Relaxed structures: Ti4IrAu

In Ti4IrAu, every Ti atom was replaced by Sc, V or Hf. Each began in the structure of Ti4IrAu, and the atoms and the lattice relaxed within its symmetry.

Ti4IrAu (P4/mmm), relaxed in PBEsol (our DFT code):
{"group": "P4/mmm", "cell": {"a": 3.026, "c": 10.344}, "sites": [["Au", "1d", 0.5, 0.5, 0.5], ["Ir", "1a", 0, 0, 0], ["Ti", "2g", 0, 0, 0.3229], ["Ti", "2h", 0.5, 0.5, 0.1537]]}

Ti4IrAu (P4/mmm), relaxed in TM (VASP):
{"group": "P4/mmm", "cell": {"a": 3.03, "c": 10.479}, "sites": [["Au", "1d", 0.5, 0.5, 0.5], ["Ir", "1a", 0, 0, 0], ["Ti", "2g", 0, 0, 0.3234], ["Ti", "2h", 0.5, 0.5, 0.1532]]}

Sc4IrAu (P4/mmm), spin-polarized, relaxed in r2SCAN (VASP) (doubtful):
{"group": "P4/mmm", "cell": {"a": 3.222, "c": 12.054}, "sites": [["Au", "1d", 0.5, 0.5, 0.5], ["Ir", "1a", 0, 0, 0], ["Sc", "2g", 0, 0, 0.3506], ["Sc", "2h", 0.5, 0.5, 0.1334]]}

Sc4IrAu (P4/mmm), spin-polarized, relaxed in TM (VASP):
{"group": "P4/mmm", "cell": {"a": 3.182, "c": 12.058}, "sites": [["Au", "1d", 0.5, 0.5, 0.5], ["Ir", "1a", 0, 0, 0], ["Sc", "2g", 0, 0, 0.3457], ["Sc", "2h", 0.5, 0.5, 0.1349]]}

Sc4IrAu (P4/mmm), spin-polarized, relaxed in HSE06 (our DFT code):
{"group": "P4/mmm", "cell": {"a": 3.188, "c": 12.18}, "sites": [["Au", "1d", 0.5, 0.5, 0.5], ["Ir", "1a", 0, 0, 0], ["Sc", "2g", 0, 0, 0.3467], ["Sc", "2h", 0.5, 0.5, 0.1337]]}

V4IrAu (P4/mmm), relaxed in r2SCAN (VASP):
{"group": "P4/mmm", "cell": {"a": 3.028, "c": 9.242}, "sites": [["Au", "1d", 0.5, 0.5, 0.5], ["Ir", "1a", 0, 0, 0], ["V", "2g", 0, 0, 0.3143], ["V", "2h", 0.5, 0.5, 0.1691]]}

V4IrAu (P4/mmm), relaxed in HSE06 (our DFT code):
{"group": "P4/mmm", "cell": {"a": 3.011, "c": 9.218}, "sites": [["Au", "1d", 0.5, 0.5, 0.5], ["Ir", "1a", 0, 0, 0], ["V", "2g", 0, 0, 0.3101], ["V", "2h", 0.5, 0.5, 0.1707]]}

Hf4IrAu (P4/mmm), relaxed in r2SCAN (VASP):
{"group": "P4/mmm", "cell": {"a": 3.238, "c": 11.107}, "sites": [["Au", "1d", 0.5, 0.5, 0.5], ["Hf", "2g", 0, 0, 0.3322], ["Hf", "2h", 0.5, 0.5, 0.1496], ["Ir", "1a", 0, 0, 0]]}

Hf4IrAu (P4/mmm), relaxed in TM (VASP):
{"group": "P4/mmm", "cell": {"a": 3.227, "c": 11.025}, "sites": [["Au", "1d", 0.5, 0.5, 0.5], ["Hf", "2g", 0, 0, 0.3324], ["Hf", "2h", 0.5, 0.5, 0.1497], ["Ir", "1a", 0, 0, 0]]}

Hf4IrAu (P4/mmm), relaxed in HSE06 (our DFT code):
{"group": "P4/mmm", "cell": {"a": 3.212, "c": 11.44}, "sites": [["Au", "1d", 0.5, 0.5, 0.5], ["Hf", "2g", 0, 0, 0.3299], ["Hf", "2h", 0.5, 0.5, 0.149], ["Ir", "1a", 0, 0, 0]]}

Sc4IrAu (P4/mmm), held on the lattice of Ti4IrAu, spin-polarized, relaxed in PBEsol (our DFT code):
{"group": "P4/mmm", "cell": {"a": 3.026, "c": 10.342}, "sites": [["Au", "1d", 0.5, 0.5, 0.5], ["Ir", "1a", 0, 0, 0], ["Sc", "2g", 0, 0, 0.3358], ["Sc", "2h", 0.5, 0.5, 0.1486]]}

Sc4IrAu (P4/mmm), held on the lattice of Ti4IrAu, spin-polarized, relaxed in r2SCAN (VASP) (doubtful):
{"group": "P4/mmm", "cell": {"a": 3.039, "c": 10.535}, "sites": [["Au", "1d", 0.5, 0.5, 0.5], ["Ir", "1a", 0, 0, 0], ["Sc", "2g", 0, 0, 0.3382], ["Sc", "2h", 0.5, 0.5, 0.1468]]}

Sc4IrAu (P4/mmm), held on the lattice of Ti4IrAu, spin-polarized, relaxed in TM (VASP):
{"group": "P4/mmm", "cell": {"a": 3.03, "c": 10.479}, "sites": [["Au", "1d", 0.5, 0.5, 0.5], ["Ir", "1a", 0, 0, 0], ["Sc", "2g", 0, 0, 0.3363], ["Sc", "2h", 0.5, 0.5, 0.1482]]}

Sc4IrAu (P4/mmm), held on the lattice of Ti4IrAu, spin-polarized, relaxed in HSE06 (our DFT code):
{"group": "P4/mmm", "cell": {"a": 3.011, "c": 10.62}, "sites": [["Au", "1d", 0.5, 0.5, 0.5], ["Ir", "1a", 0, 0, 0], ["Sc", "2g", 0, 0, 0.3366], ["Sc", "2h", 0.5, 0.5, 0.147]]}
